Relaxed structures: MgCu2SiS4

In MgCu2SiS4, one Si atom in 4 was replaced by Ti or Re. All runs used one cell of 32 atoms, in which the atoms and the lattice relaxed.

MgCu2SiS4 (Pmn21), relaxed in HSEsol:
{"group": "Pmn2_1", "cell": {"a": 7.519, "b": 6.382, "c": 6.137}, "sites": [["Cu", "4b", 0.2476, 0.8224, 0.9999], ["Mg", "2a", 0, 0.656, 0.5103], ["S", "2a", 0, 0.3049, 0.6608], ["S", "2a", 0, 0.6398, 0.1106], ["S", "4b", 0.228, 0.1624, 0.1291], ["Si", "2a", 0, 0.3216, 0.0074]]}

Ti substituting for Si in MgCu2SiS4 (Pmn21), 1 in 4, relaxed in HSE06:
32
Lattice="0 -6.4923 -6.2236 0 6.4954 -6.2268 7.6065 0.0016 -6.2252" pbc="T T T"
Cu 5.653 1.139 -15.529
S 5.544 -1.084 -14.768
Cu 5.721 -1.129 -12.45
Cu 1.927 -1.163 -12.44
Mg 3.822 2.243 -12.382
S 5.881 1.089 -11.689
S 5.759 -5.476 -11.608
S 1.847 1.017 -11.61
S 3.829 -2.015 -11.42
Cu 5.677 1.151 -9.383
Mg 0 -2.243 -9.321
Si 3.802 -2.093 -9.282
Cu 1.954 1.137 -9.304
Si 3.805 4.4 -9.283
S 3.788 -4.127 -8.625
S 3.818 2.366 -8.626
S 2.062 -1.086 -8.542
S 5.517 -1.052 -8.534
S 2.09 5.441 -8.536
S 0 2.013 -8.346
Ti 0 -4.419 -6.165
Cu 5.679 -1.165 -6.215
Cu 1.885 -1.13 -6.225
Si 0 2.109 -6.207
Mg 3.784 2.242 -6.157
S 0 4.152 -5.569
S 0 -2.261 -5.478
S 1.725 1.088 -5.464
S 3.777 -2.017 -5.195
Cu 1.93 1.15 -3.158
Mg 0 -2.203 -3.02
S 0 1.993 -2.202

Ti substituting for Si in MgCu2SiS4 (Pmn21), 1 in 4, relaxed in PBEsol:
32
Lattice="0 -6.3733 -6.1558 0 6.3781 -6.1608 7.5421 0.0024 -6.1583" pbc="T T T"
Cu 5.606 1.123 -15.364
S 5.505 -1.028 -14.575
Cu 1.912 -1.144 -12.304
Cu 5.671 -1.111 -12.318
Mg 3.772 2.188 -12.253
S 5.819 1.04 -11.536
S 5.716 -5.415 -11.445
S 1.826 0.961 -11.448
S 3.799 -1.937 -11.329
Cu 5.636 1.139 -9.287
Mg 0 -2.197 -9.221
Si 3.772 -2.044 -9.18
Cu 1.936 1.121 -9.206
Si 3.77 4.331 -9.183
S 3.753 -4.101 -8.558
S 3.789 2.275 -8.56
S 2.037 -1.03 -8.416
S 5.48 -0.991 -8.409
S 2.063 5.384 -8.412
S 0 1.934 -8.293
Cu 1.871 -1.114 -6.16
Ti 0 -4.337 -6.099
Cu 5.63 -1.147 -6.146
Si 0 2.064 -6.144
Mg 3.77 2.185 -6.095
S 0 4.127 -5.535
S 0 -2.162 -5.448
S 1.723 1.038 -5.378
S 3.743 -1.94 -5.17
Cu 1.907 1.136 -3.129
Mg 0 -2.15 -2.999
S 0 1.909 -2.207

Ti substituting for Si in MgCu2SiS4 (Pmn21), 1 in 4, relaxed in r2SCAN:
32
Lattice="0 -6.4331 -6.1947 0 6.4396 -6.2015 7.5759 0.0032 -6.1981" pbc="T T T"
Cu 5.629 1.128 -15.469
S 5.525 -1.055 -14.682
Cu 1.924 -1.144 -12.382
Cu 5.701 -1.114 -12.395
Mg 3.796 2.212 -12.333
S 5.851 1.07 -11.624
S 5.732 -5.449 -11.532
S 1.844 0.987 -11.536
S 3.816 -1.98 -11.384
Mg 0 -2.212 -9.282
Cu 1.947 1.125 -9.271
Cu 5.663 1.144 -9.346
Si 3.788 -2.069 -9.24
Si 3.788 4.367 -9.243
S 3.772 -4.116 -8.598
S 3.804 2.32 -8.602
S 2.051 -1.058 -8.484
S 5.499 -1.022 -8.477
S 2.077 5.414 -8.481
S 0 1.978 -8.329
Cu 1.875 -1.117 -6.197
Cu 5.652 -1.148 -6.184
Si 0 2.089 -6.184
Ti 0 -4.376 -6.139
Mg 3.78 2.208 -6.135
S 0 4.144 -5.56
S 0 -2.197 -5.465
S 1.725 1.067 -5.426
S 3.759 -1.983 -5.186
Cu 1.912 1.141 -3.148
Mg 0 -2.17 -3.015
S 0 1.957 -2.219

Ti substituting for Si in MgCu2SiS4 (Pmn21), 1 in 4, relaxed in HSEsol:
32
Lattice="0 -6.4044 -6.1625 0 6.4079 -6.1661 7.5496 0.0018 -6.1643" pbc="T T T"
Cu 5.611 1.127 -15.373
S 5.504 -1.055 -14.611
Cu 1.91 -1.154 -12.319
Cu 5.675 -1.115 -12.33
Mg 3.789 2.205 -12.263
S 5.834 1.062 -11.564
S 5.722 -5.416 -11.481
S 1.827 0.99 -11.483
S 3.8 -1.969 -11.322
Cu 5.633 1.138 -9.292
Mg 0 -2.205 -9.226
Si 3.774 -2.059 -9.192
Cu 1.938 1.126 -9.209
Si 3.776 4.347 -9.194
S 3.759 -4.09 -8.552
S 3.791 2.316 -8.554
S 2.046 -1.057 -8.447
S 5.477 -1.023 -8.439
S 2.072 5.384 -8.441
S 0 1.968 -8.278
Cu 5.64 -1.155 -6.155
Cu 1.875 -1.116 -6.165
Ti 0 -4.361 -6.105
Si 0 2.075 -6.147
Mg 3.761 2.203 -6.099
S 0 4.114 -5.523
S 0 -2.211 -5.437
S 1.715 1.06 -5.4
S 3.749 -1.971 -5.158
Cu 1.916 1.136 -3.128
Mg 0 -2.164 -2.992
S 0 1.945 -2.19

Re substituting for Si in MgCu2SiS4 (Pmn21), 1 in 4, spin-polarized, relaxed in HSE06:
32
Lattice="0 -6.4772 -6.2088 0 6.4982 -6.2305 7.6102 0.0105 -6.2197" pbc="T T T"
Cu 5.667 1.151 -15.534
S 5.544 -1.062 -14.756
Cu 1.935 -1.145 -12.414
Cu 5.751 -1.109 -12.44
Mg 3.833 2.265 -12.39
S 5.888 1.107 -11.676
S 5.767 -5.452 -11.604
S 1.843 1.036 -11.615
S 3.842 -1.986 -11.412
Cu 5.697 1.158 -9.371
Mg 0 -2.23 -9.302
Si 3.807 -2.079 -9.273
Cu 1.943 1.141 -9.314
Si 3.803 4.409 -9.283
S 3.794 -4.116 -8.628
S 3.816 2.371 -8.639
S 2.067 -1.073 -8.536
S 5.517 -1.04 -8.514
S 2.094 5.448 -8.524
S 0 2.02 -8.343
Cu 5.675 -1.155 -6.194
Cu 1.859 -1.12 -6.221
Si 0 2.117 -6.204
Mg 3.777 2.254 -6.17
Re 0 -4.409 -6.129
S 0 4.161 -5.571
S 0 -2.258 -5.459
S 1.723 1.096 -5.456
S 3.768 -1.997 -5.192
Cu 1.913 1.148 -3.151
Mg 0 -2.19 -2.998
S 0 2 -2.184

Re substituting for Si in MgCu2SiS4 (Pmn21), 1 in 4, spin-polarized, relaxed in PBEsol:
32
Lattice="0 -6.351 -6.1414 0 6.3712 -6.1625 7.5464 0.0101 -6.1519" pbc="T T T"
Cu 5.616 1.125 -15.365
S 5.51 -1.016 -14.561
Cu 1.924 -1.123 -12.279
Cu 5.688 -1.085 -12.303
Mg 3.767 2.191 -12.252
S 5.824 1.059 -11.52
S 5.755 -5.385 -11.438
S 1.791 0.976 -11.449
S 3.808 -1.913 -11.319
Cu 5.653 1.153 -9.275
Mg 0 -2.201 -9.209
Si 3.778 -2.031 -9.169
Cu 1.931 1.115 -9.213
Si 3.769 4.33 -9.179
S 3.764 -4.091 -8.555
S 3.783 2.271 -8.566
S 2.037 -1.026 -8.409
S 5.479 -0.978 -8.391
S 2.068 5.383 -8.401
S 0 1.935 -8.29
Cu 1.858 -1.095 -6.151
Re 0 -4.294 -6.065
Cu 5.623 -1.133 -6.127
Si 0 2.072 -6.143
Mg 3.78 2.181 -6.1
S 0 4.134 -5.54
S 0 -2.141 -5.443
S 1.722 1.049 -5.368
S 3.738 -1.923 -5.167
Cu 1.894 1.143 -3.123
Mg 0 -2.133 -2.982
S 0 1.895 -2.173

Re substituting for Si in MgCu2SiS4 (Pmn21), 1 in 4, spin-polarized, relaxed in r2SCAN:
32
Lattice="0 -6.4135 -6.1783 0 6.4365 -6.2022 7.5781 0.0115 -6.1902" pbc="T T T"
Cu 5.643 1.135 -15.471
S 5.525 -1.038 -14.664
Cu 5.727 -1.093 -12.377
Cu 1.933 -1.12 -12.348
Mg 3.8 2.226 -12.334
S 5.855 1.087 -11.605
S 5.753 -5.415 -11.527
S 1.825 1.01 -11.539
S 3.827 -1.951 -11.372
Mg 0 -2.206 -9.261
Cu 1.935 1.123 -9.281
Cu 5.68 1.149 -9.332
Si 3.793 -2.056 -9.227
Si 3.786 4.369 -9.239
S 3.779 -4.106 -8.598
S 3.799 2.319 -8.61
S 2.053 -1.049 -8.474
S 5.496 -1.011 -8.451
S 2.082 5.414 -8.463
S 0 1.982 -8.323
Cu 1.851 -1.105 -6.187
Cu 5.646 -1.132 -6.158
Si 0 2.097 -6.179
Re 0 -4.348 -6.108
Mg 3.778 2.214 -6.143
S 0 4.151 -5.559
S 0 -2.19 -5.447
S 1.723 1.075 -5.415
S 3.751 -1.963 -5.182
Cu 1.898 1.138 -3.141
Mg 0 -2.154 -2.991
S 0 1.952 -2.197

Re substituting for Si in MgCu2SiS4 (Pmn21), 1 in 4, spin-polarized, relaxed in HSEsol:
32
Lattice="0 -6.3855 -6.1459 0 6.4096 -6.1708 7.555 0.012 -6.1584" pbc="T T T"
Cu 5.627 1.141 -15.377
S 5.505 -1.032 -14.598
Cu 1.92 -1.132 -12.291
Cu 5.703 -1.092 -12.319
Mg 3.801 2.225 -12.27
S 5.732 -5.386 -11.475
S 1.823 1.012 -11.487
S 5.843 1.082 -11.549
S 3.815 -1.938 -11.313
Cu 5.652 1.15 -9.28
Mg 0 -2.192 -9.209
Si 3.781 -2.042 -9.182
Cu 1.927 1.129 -9.218
Si 3.774 4.355 -9.194
S 3.767 -4.077 -8.554
S 3.787 2.321 -8.566
S 2.05 -1.044 -8.439
S 5.477 -1.007 -8.416
S 2.078 5.391 -8.429
S 0 1.977 -8.275
Cu 1.852 -1.104 -6.161
Re 0 -4.344 -6.068
Cu 5.635 -1.144 -6.133
Si 0 2.085 -6.144
Mg 3.754 2.213 -6.112
S 0 4.124 -5.527
S 0 -2.202 -5.417
S 1.712 1.07 -5.391
S 3.74 -1.95 -5.154
Cu 1.903 1.138 -3.121
Mg 0 -2.146 -2.967
S 0 1.95 -2.173
